Computed properties of Pb3C2Ge (Pm)

Pb3C2Ge was derived from Si3C2Ge (Pm; itself made from SiC by substitution) by replacing Si by Pb.

How was it computed?
Quantum ESPRESSO relaxed the cell in PBE, with SPMS 1.0 norm-conserving PBE pseudopotentials, cutoffs of 80 Ry for the orbitals and 320 Ry for the density, and Gaussian smearing of 0.1 eV. A copy was also relaxed with the machine-learned potential PET-OMat-S.

Computing times, on virtual CPUs of a shared server
Method | k-points | One run
PBE (Quantum ESPRESSO) | 5×9×4 | 4.8 min on 16 CPUs
r2SCAN+rVV10 (VASP) | 5×9×4 | not given
PET-OMat-S | n/a | under 1 s on 1 CPU
One run is the wall time to compute the 12-atom cell from scratch, at fixed geometry with those k-points, plus any analysis of its bands, orbitals and charges, which differs between methods.

The density of states is a broadened average over interpolated bands, and can be 20% or more from the value at the Fermi level itself. The formation energy's elemental references include diamond-cubic C.

Where are the atoms?
The crystal is monoclinic (Pm). Its primitive cell in extended XYZ format, in Å:
12
Lattice="-7.1768 0 0.0097 0 3.9582 0 0.0133 0 -9.9385" pbc="T T T"
C -7.045 0 -9.879
C -6.075 1.979 -3.292
C -4.866 0 -6.47
C -1.109 1.979 -6.778
Pb -3.895 1.979 -2.615
Pb -2.365 0 -6.179
Pb -0.913 1.979 -9.109
Pb -6.985 0 -2.319
Pb -6.05 1.979 -5.706
Pb -5.007 0 -8.78
Ge -3.53 1.979 -9.88
Ge -2.296 0 -3.464

What does the calculation predict?
Property | PBE | PET-OMat-S
Formation energy (eV/atom) | 1.152 | 1.147
Volume per atom (Å³) | 23.53 | 23.46
Bulk modulus (GPa) | n/a | 57
Density of states within 0.4 eV of E_F (states/eV per atom) | 0.21 | n/a

It has no band gap in PBE.

What is known of its stability?
At 0 K, PET-OMat-S finds no imaginary vibration in a supercell of 24 atoms. In PBE it is unstable against its elements.